Monoclinic In2HfZrF10 from first principles

In2HfZrF10 was derived from InTiF5 (Imm2) by replacing 50% of the Ti by Zr in an ordered pattern, then replacing Ti by Hf.

We optimised the atoms and lattice with plane-wave PBEsol in GPAW, keeping the symmetry. We then ran the hybrid HSE06 (VASP), LMBJ (VASP) and Hartree-Fock (VASP) on the result.

Computing times, on virtual CPUs of a shared AMD EPYC server
Method | k-points | One run
PBEsol (GPAW) | 4×4×3 | 4.8 min on 4 CPUs
r2SCAN (VASP) | 4×4×3 | not given
LMBJ (VASP) | 4×4×3 | not given
Hartree-Fock (VASP) | 2×2×2 | not given
HSE06 (VASP) | 2×2×2 | not given
One run is the wall time to compute the 14-atom cell from scratch, at fixed geometry with those k-points, plus any analysis of its bands, orbitals and charges, which differs between methods.

LMBJ is a local form of the modified Becke-Johnson model potential for band gaps. Hartree-Fock is exact exchange with no correlation, and so no screening. Hartree-Fock typically makes a semiconductor's gap 5.9 eV too wide.

The crystal is monoclinic (Cm). Its primitive cell in extended XYZ format, in Å:
14
Lattice="-3.8743 4.5857 2.1238 3.8743 4.5857 2.1238 0 -0.0719 -8.3166" pbc="T T T"
F 0 4.59 2.102
F 0 4.542 -2.081
F -1.989 4.528 -4.292
F -1.977 4.564 -0.172
F 1.977 4.564 -0.172
F 1.989 4.528 -4.292
F 0 2.566 -3.968
F 0 2.621 0.264
F 0 6.5 -3.984
F 0 6.513 0.223
Zr 0 4.566 -0.001
Hf 0 4.532 -4.159
In 0 -0.071 -8.292
In 0 -0.02 -4.161

Hf has 6 F at 1.98 to 2.08 Å; Zr has 6 F at 1.96 to 2.10 Å; In has 6 F at 2.59 to 3.00 Å.

Property | Method and value
Band gap (eV) | PBEsol gives 3.52, HSE06 gives 4.53, LMBJ gives 3.23, Hartree-Fock gives 9.73
Formation energy (eV/atom) | PBEsol gives −3.099
Volume per atom (Å³) | PBEsol gives 21.02

In PBEsol the gap is nearly direct; the valence edge is mainly In s and F p; the conduction edge is mainly Zr d and Hf d. The machine-learned potential SevenNet-l3i5 has no result, as it relaxes the parent to another structure.